Relaxed structures: TiMn4Al8

Shear strain was applied to TiMn4Al8 between [110] and [001]. The strain is the decrease of the right angle between them, in hundredths of a radian. Indices refer to the conventional cell of the ordered crystal (I4/mmm). Only the atoms relaxed in the strained cells.

TiMn4Al8 (I4/mmm), +2.25% shear strain between [110] and [001], relaxed in PBE (VASP):
{"group": "C2/m", "cell": {"a": 4.878, "b": 12.2, "c": 6.519, "beta": 110.68}, "sites": [["Al", "8j", 0.107, 0.3936, 0.2129], ["Al", "8j", 0.1651, 0.1676, 0.3352], ["Mn", "2c", 0, 0, 0.5], ["Mn", "2d", 0, 0.5, 0.5], ["Mn", "4e", 0.25, 0.25, 0], ["Ti", "2a", 0, 0, 0]]}

TiMn4Al8 (I4/mmm), +4.5% shear strain between [110] and [001], relaxed in PBE (VASP):
{"group": "C2/m", "cell": {"a": 4.879, "b": 12.2, "c": 6.468, "beta": 109.55}, "sites": [["Al", "8j", 0.1076, 0.3936, 0.2128], ["Al", "8j", 0.1626, 0.1677, 0.3352], ["Mn", "2c", 0, 0, 0.5], ["Mn", "2d", 0, 0.5, 0.5], ["Mn", "4e", 0.25, 0.25, 0], ["Ti", "2a", 0, 0, 0]]}

TiMn4Al8 (I4/mmm), +6.75% shear strain between [110] and [001], relaxed in PBE (VASP):
{"group": "C2/m", "cell": {"a": 4.88, "b": 12.2, "c": 6.419, "beta": 108.42}, "sites": [["Al", "8j", 0.1082, 0.3935, 0.2128], ["Al", "8j", 0.1602, 0.1677, 0.3353], ["Mn", "2c", 0, 0, 0.5], ["Mn", "2d", 0, 0.5, 0.5], ["Mn", "4e", 0.25, 0.25, 0], ["Ti", "2a", 0, 0, 0]]}
